Relaxed structures: Sr2Rh4CuSb3

One point defect at a time was put into Sr2Rh4CuSb3: Rh vacancy (site 3 of 3); H interstitial. The perfect cell has 30 atoms. Its lattice was held, and the atoms relaxed.

A neutral Rh vacancy (site 3 of 3) in Sr2Rh4CuSb3 (P-4m2), 30-atom cell, relaxed in r2SCAN:
29
Lattice="4.4108 4.4108 0 -4.4108 8.8216 0 0 0 10.7523" pbc="T T T"
Rh -0.028 4.468 0.009
Rh 2.157 6.649 0.017
Rh -4.383 8.765 0.009
Rh -2.157 10.994 0.017
Sb 2.205 4.411 1.42
Sb -2.167 8.769 1.469
Sb 2.167 8.874 1.469
Sr 0 2.205 2.655
Sr 0.06 6.583 2.905
Sr -0.06 11.061 2.905
Rh 2.205 4.411 4.013
Rh -2.203 4.436 4.073
Rh -2.208 8.796 4.073
Sb -0.021 0.244 5.407
Cu 1.967 2.202 5.352
Sb 0.021 4.167 5.407
Cu -2.205 6.616 5.397
Cu 2.443 6.62 5.352
Sb 0 8.822 5.441
Rh 0.087 6.498 6.615
Rh -0.087 11.145 6.615
Sr -2.191 4.403 7.937
Sr -2.22 8.83 7.937
Sr 2.205 4.411 7.98
Sb -0.005 6.632 9.227
Sb 0.005 11.011 9.227
Sb 0 2.205 9.453
Rh -2.205 6.616 10.695
Rh 0 8.822 10.707

A neutral Rh vacancy (site 3 of 3) in Sr2Rh4CuSb3 (P-4m2), 30-atom cell, relaxed in PBEsol:
29
Lattice="4.3309 4.3309 0 -4.3309 8.6618 0 0 0 10.8739" pbc="T T T"
Rh -0.028 4.379 0.007
Rh 2.125 6.528 0.01
Rh -4.303 8.614 0.007
Rh -2.125 10.795 0.01
Sb 2.165 4.331 1.44
Sb -2.126 8.612 1.491
Sb 2.126 8.711 1.491
Sr 0 2.165 2.702
Sr 0.061 6.458 2.963
Sr -0.061 10.866 2.963
Rh 2.165 4.331 4.032
Rh -2.157 4.36 4.089
Rh -2.174 8.633 4.089
Cu 1.96 2.16 5.429
Cu 2.371 6.502 5.429
Sb -0.024 0.259 5.482
Sb 0.024 4.072 5.482
Cu -2.165 6.496 5.461
Sb 0 8.662 5.501
Rh 0.073 6.372 6.721
Rh -0.073 10.951 6.721
Sr -2.159 4.322 8.009
Sr -2.172 8.671 8.009
Sr 2.165 4.331 8.061
Sb -0.005 6.505 9.328
Sb 0.005 10.818 9.328
Sb 0 2.165 9.512
Rh -2.165 6.496 10.819
Rh 0 8.662 10.825

A neutral H interstitial in Sr2Rh4CuSb3 (P-4m2), 30-atom cell, relaxed in r2SCAN:
31
Lattice="4.4108 4.4108 0 -4.4108 8.8216 0 0 0 10.7523" pbc="T T T"
Sb 2.18 4.4 1.366
Sb -2.208 8.8 1.398
Sb 2.185 8.825 1.407
Sr -0.044 2.207 2.727
Sr -0.002 11.035 2.746
Sr -0.004 6.615 2.76
H -2.236 10.516 3.794
Rh 2.181 4.466 3.938
Rh -2.198 4.423 3.998
Rh -2.233 8.877 4.025
Sb 0.014 4.374 5.34
Sb 4.341 4.414 5.346
Cu -2.211 6.629 5.317
Cu 2.182 6.623 5.33
Sb 0.011 8.829 5.342
Cu 2.191 2.311 5.404
Rh -0.054 2.194 6.72
Rh -0.037 6.607 6.651
Rh 0.048 11.039 6.687
Sr 2.18 4.407 7.946
Sr -2.221 8.845 7.889
Sr 2.2 8.799 7.918
Sb -0.025 6.623 9.242
Sb -0.014 2.195 9.292
Sb -0.008 11.013 9.265
Rh -0.033 4.422 10.697
Rh -2.218 6.608 10.703
Rh 2.176 6.62 10.703
Rh -0.011 8.81 10.712
Rh -2.212 11.003 10.71
Rh -0.004 13.215 10.718

A neutral H interstitial in Sr2Rh4CuSb3 (P-4m2), 30-atom cell, relaxed in PBEsol:
31
Lattice="4.3309 4.3309 0 -4.3309 8.6618 0 0 0 10.8739" pbc="T T T"
Sb 2.134 4.311 1.387
Sb -2.164 8.655 1.419
Sb 2.147 8.663 1.436
Sr -0.071 2.156 2.765
Sr -0.002 6.491 2.811
Sr 0.024 10.838 2.779
H -2.193 10.449 3.835
Rh -2.162 4.335 4.026
Rh 2.143 4.295 3.956
Rh -2.194 8.76 4.024
Sb 0.013 4.296 5.401
Sb 4.273 4.333 5.404
Cu -2.165 6.536 5.356
Cu 2.138 6.458 5.365
Sb -0.002 8.673 5.398
Cu 2.153 2.23 5.511
Rh -0.07 2.151 6.822
Rh -0.03 6.488 6.757
Rh 0.059 10.838 6.8
Sr 2.141 4.317 8.022
Sr 2.158 8.642 7.977
Sr -2.179 8.687 7.976
Sb -0.023 6.501 9.343
Sb -0.025 2.156 9.389
Sb 0.002 10.816 9.372
Rh -0.036 4.341 10.82
Rh -2.17 6.49 10.834
Rh 2.132 6.498 10.831
Rh -0.006 8.65 10.834
Rh -2.174 10.807 10.818
Rh -0.006 12.979 10.841
